ScAl3B2N6 (P1)

This crystal was built from AlN (P63mc) by replacing 50% of the Al by In in an ordered pattern, then replacing 66.7% of the In by B in an ordered pattern, then replacing In by Sc.

We optimised the atoms and lattice with plane-wave PBEsol in VASP. We then ran the hybrid HSE06 (VASP) on the result. For comparison we relaxed it with the machine-learned potential PET-MAD-S 1.6+D3(BJ).

Computing times, on virtual CPUs of a shared server
Method | k-points | One run
PBEsol (VASP) | 5×6×6 | 2.3 min on 1 CPU
MS2 (VASP) | 5×6×6 | 6.1 min on 1 CPU
HSE06 (VASP) | 3×3×3 | 6.4 min on 2 CPUs
PET-MAD-S 1.6+D3(BJ) | n/a | under 1 s on 1 CPU
One run is the wall time to compute the 12-atom cell from scratch, at fixed geometry with those k-points, plus any analysis of its bands, orbitals and charges, which differs between methods.

data_ScAl3B2N6
_symmetry_space_group_name_H-M 'P1'
_symmetry_Int_Tables_number 1
_cell_length_a 4.604
_cell_length_b 5.221
_cell_length_c 5.247
_cell_angle_alpha 119.35
_cell_angle_beta 90.06
_cell_angle_gamma 90.04
loop_
_atom_site_label
_atom_site_fract_x
_atom_site_fract_y
_atom_site_fract_z
N1 0.8476 0.2892 0.3321
N2 0.9412 0.7002 0.0315
N3 0.9006 0.9999 0.625
N4 0.3422 0.0787 0.3765
N5 0.4026 0.2947 0.0328
N6 0.404 0.6296 0.5958
B1 0.4974 0.3204 0.3338
Sc1 0.4622 0.6863 0.0169
Al1 0.4946 0.0027 0.6579
B2 0.007 0.0286 0.3498
Al2 0.9899 0.3187 0.0059
Al3 0.9906 0.6511 0.6421

Method | Band gap (eV) | Formation energy (eV/atom) | Volume per atom (Å³) | Bulk modulus (GPa)
PBEsol | 2.57 | −1.328 | 9.16 | n/a
HSE06 | 4.02 | n/a | n/a | n/a
PET-MAD-S 1.6+D3(BJ) | n/a | −1.447 | 9.06 | 238

In PBEsol the gap is direct; the valence edge is mainly N p; the conduction edge is mainly Sc d.

At 0 K, PET-MAD-S 1.6+D3(BJ) finds no imaginary vibration at the zone centre.